Relaxed structures: BAlNP

Films of BAlNP with (11-20) faces were cut to different thicknesses. Each has the bulk's composition, and bare surfaces. Indices refer to the conventional cell of the ordered crystal (R3m). The in-plane lattice was held at the bulk's, and all atoms relaxed.

The (11-20) surface of BAlNP (R3m), 4.7 Å film, relaxed in PBEsol (VASP):
12
Lattice="5.6027 0 0 -1.7806 5.1728 0 0 0 16.1585" pbc="T T F"
P 1.209 3.273 6.262
N 4.377 0.644 6.579
Al 4.619 2.456 6.674
B 1.355 5.153 6.73
P 1.907 0.764 8.079
B 2.07 2.742 8.079
N 3.569 3.234 8.079
Al 3.537 5.123 8.079
B 1.355 5.153 9.429
Al 4.619 2.456 9.484
N 4.377 0.644 9.58
P 1.209 3.273 9.896

The (11-20) surface of BAlNP (R3m), 6.3 Å film, relaxed in PBEsol (VASP):
16
Lattice="5.6027 0 0 -1.7806 5.1728 0 0 0 17.7378" pbc="T T F"
P 1.218 3.287 6.25
N 4.394 0.647 6.619
Al 4.675 2.451 6.753
B 1.361 5.154 6.76
B 2.088 2.706 8.021
Al 3.552 5.09 8.046
P 1.941 0.742 8.08
N 3.573 3.2 8.082
B 2.978 0.12 9.717
N 4.463 0.613 9.656
Al 4.442 2.504 9.691
P 1.051 3.329 9.658
B 2.252 2.568 10.977
Al 3.784 5.038 10.985
N 3.504 3.233 11.118
P 2.108 0.7 11.487

The (11-20) surface of BAlNP (R3m), 7.9 Å film, relaxed in PBEsol (VASP):
20
Lattice="5.6027 0 0 -1.7806 5.1728 0 0 0 19.317" pbc="T T F"
P 1.237 3.279 6.249
N 4.419 0.643 6.626
Al 4.685 2.451 6.743
B 1.388 5.149 6.749
P 1.948 0.741 8.045
B 2.089 2.706 8.031
N 3.586 3.205 8.089
Al 3.563 5.097 8.079
B 2.98 0.094 9.659
N 4.463 0.588 9.659
Al 4.423 2.498 9.659
P 1.09 3.299 9.659
N 3.586 3.205 11.228
Al 3.563 5.097 11.238
P 1.948 0.741 11.273
B 2.089 2.706 11.286
Al 4.685 2.451 12.574
B 1.388 5.149 12.569
N 4.419 0.643 12.691
P 1.237 3.279 13.068

The (11-20) surface of BAlNP (R3m), 9.5 Å film, relaxed in PBEsol (VASP):
24
Lattice="5.6027 0 0 -1.7806 5.1728 0 0 0 20.8963" pbc="T T F"
P 1.251 3.278 6.246
N 4.428 0.644 6.637
Al 4.702 2.45 6.755
B 1.397 5.146 6.752
P 1.957 0.739 8.043
B 2.107 2.701 8.023
N 3.601 3.203 8.098
Al 3.574 5.094 8.084
P 1.09 3.298 9.629
B 2.975 0.092 9.664
N 4.469 0.595 9.668
Al 4.433 2.504 9.683
B 2.085 2.678 11.233
N 3.579 3.181 11.228
Al 3.543 5.09 11.213
P 1.981 0.711 11.268
N 4.491 0.616 12.798
Al 4.464 2.508 12.813
B 2.997 0.115 12.873
P 1.067 3.325 12.853
B 2.287 2.56 14.145
Al 3.812 5.037 14.141
N 3.538 3.23 14.259
P 2.142 0.692 14.65
